Relaxed structures: Ru2Al3

In Ru2Al3, one Ru atom in 18 was replaced by Li or Ga. All runs used one cell of 45 atoms, in which the atoms and the lattice relaxed.

Li substituting for Ru in Ru2Al3 (I4/mmm), 1 in 18, relaxed in r2SCAN:
{"group": "I4mm", "cell": {"a": 9.23, "c": 14.338}, "sites": [["Al", "2a", 0, 0, 0.1454], ["Al", "2a", 0, 0, 0.335], ["Al", "2a", 0, 0, 0.5265], ["Al", "8c", 0.1662, 0.1662, 0.6398], ["Al", "8c", 0.1674, 0.1674, 0.0282], ["Al", "8c", 0.1739, 0.1739, 0.8309], ["Al", "8d", 0, 0.3319, 0.3333], ["Al", "8d", 0, 0.3331, 0.1395], ["Al", "8d", 0, 0.3347, 0.5272], ["Li", "2a", 0, 0, 0.9277], ["Ru", "2a", 0, 0, 0.7317], ["Ru", "8c", 0.1662, 0.1662, 0.2275], ["Ru", "8c", 0.1669, 0.1669, 0.4401], ["Ru", "8d", 0, 0.3293, 0.9388], ["Ru", "8d", 0, 0.3331, 0.7282]]}

Li substituting for Ru in Ru2Al3 (I4/mmm), 1 in 18, relaxed in PBEsol:
{"group": "I4mm", "cell": {"a": 9.219, "c": 14.31}, "sites": [["Al", "2a", 0, 0, 0.1454], ["Al", "2a", 0, 0, 0.335], ["Al", "2a", 0, 0, 0.5263], ["Al", "8c", 0.1663, 0.1663, 0.6398], ["Al", "8c", 0.1669, 0.1669, 0.0281], ["Al", "8c", 0.1734, 0.1734, 0.831], ["Al", "8d", 0, 0.3321, 0.3333], ["Al", "8d", 0, 0.3331, 0.1398], ["Al", "8d", 0, 0.3347, 0.527], ["Li", "2a", 0, 0, 0.9277], ["Ru", "2a", 0, 0, 0.7316], ["Ru", "8c", 0.1662, 0.1662, 0.2278], ["Ru", "8c", 0.167, 0.167, 0.4399], ["Ru", "8d", 0, 0.3294, 0.9385], ["Ru", "8d", 0, 0.3331, 0.7284]]}

Li substituting for Ru in Ru2Al3 (I4/mmm), 1 in 18, relaxed in r2SCAN+SOC:
{"group": "I4mm", "cell": {"a": 9.23, "c": 14.338}, "sites": [["Al", "2a", 0, 0, 0.1453], ["Al", "2a", 0, 0, 0.3349], ["Al", "2a", 0, 0, 0.5265], ["Al", "8c", 0.1662, 0.1662, 0.6398], ["Al", "8c", 0.1674, 0.1674, 0.0283], ["Al", "8c", 0.1739, 0.1739, 0.8309], ["Al", "8d", 0, 0.332, 0.3333], ["Al", "8d", 0, 0.3331, 0.1395], ["Al", "8d", 0, 0.3347, 0.5272], ["Li", "2a", 0, 0, 0.9278], ["Ru", "2a", 0, 0, 0.7318], ["Ru", "8c", 0.1662, 0.1662, 0.2275], ["Ru", "8c", 0.1669, 0.1669, 0.44], ["Ru", "8d", 0, 0.3293, 0.9388], ["Ru", "8d", 0, 0.3331, 0.7282]]}

Ga substituting for Ru in Ru2Al3 (I4/mmm), 1 in 18, relaxed in r2SCAN:
{"group": "I4mm", "cell": {"a": 9.246, "c": 14.333}, "sites": [["Al", "2a", 0, 0, 0.1416], ["Al", "2a", 0, 0, 0.3316], ["Al", "2a", 0, 0, 0.5228], ["Al", "8c", 0.1617, 0.1617, 0.6417], ["Al", "8c", 0.173, 0.173, 0.0313], ["Al", "8c", 0.1779, 0.1779, 0.8305], ["Al", "8d", 0, 0.3316, 0.3323], ["Al", "8d", 0, 0.3332, 0.5269], ["Al", "8d", 0, 0.3351, 0.1386], ["Ga", "2a", 0, 0, 0.9329], ["Ru", "2a", 0, 0, 0.7424], ["Ru", "8c", 0.166, 0.166, 0.2242], ["Ru", "8c", 0.1663, 0.1663, 0.4382], ["Ru", "8d", 0, 0.329, 0.9395], ["Ru", "8d", 0, 0.3331, 0.7288]]}

Ga substituting for Ru in Ru2Al3 (I4/mmm), 1 in 18, relaxed in PBEsol:
{"group": "I4mm", "cell": {"a": 9.238, "c": 14.302}, "sites": [["Al", "2a", 0, 0, 0.1416], ["Al", "2a", 0, 0, 0.3314], ["Al", "2a", 0, 0, 0.5225], ["Al", "8c", 0.1616, 0.1616, 0.6419], ["Al", "8c", 0.173, 0.173, 0.0312], ["Al", "8c", 0.1777, 0.1777, 0.8307], ["Al", "8d", 0, 0.3317, 0.3323], ["Al", "8d", 0, 0.3331, 0.5268], ["Al", "8d", 0, 0.3352, 0.1386], ["Ga", "2a", 0, 0, 0.9327], ["Ru", "2a", 0, 0, 0.7431], ["Ru", "8c", 0.166, 0.166, 0.2243], ["Ru", "8c", 0.1663, 0.1663, 0.4379], ["Ru", "8d", 0, 0.3292, 0.9394], ["Ru", "8d", 0, 0.3331, 0.7291]]}

Ga substituting for Ru in Ru2Al3 (I4/mmm), 1 in 18, relaxed in r2SCAN+SOC:
{"group": "I4mm", "cell": {"a": 9.247, "c": 14.331}, "sites": [["Al", "2a", 0, 0, 0.1416], ["Al", "2a", 0, 0, 0.3316], ["Al", "2a", 0, 0, 0.5229], ["Al", "8c", 0.1618, 0.1618, 0.6417], ["Al", "8c", 0.173, 0.173, 0.0313], ["Al", "8c", 0.1779, 0.1779, 0.8305], ["Al", "8d", 0, 0.3316, 0.3323], ["Al", "8d", 0, 0.3332, 0.527], ["Al", "8d", 0, 0.3351, 0.1386], ["Ga", "2a", 0, 0, 0.9329], ["Ru", "2a", 0, 0, 0.7423], ["Ru", "8c", 0.166, 0.166, 0.2243], ["Ru", "8c", 0.1663, 0.1663, 0.4382], ["Ru", "8d", 0, 0.329, 0.9395], ["Ru", "8d", 0, 0.3332, 0.7288]]}
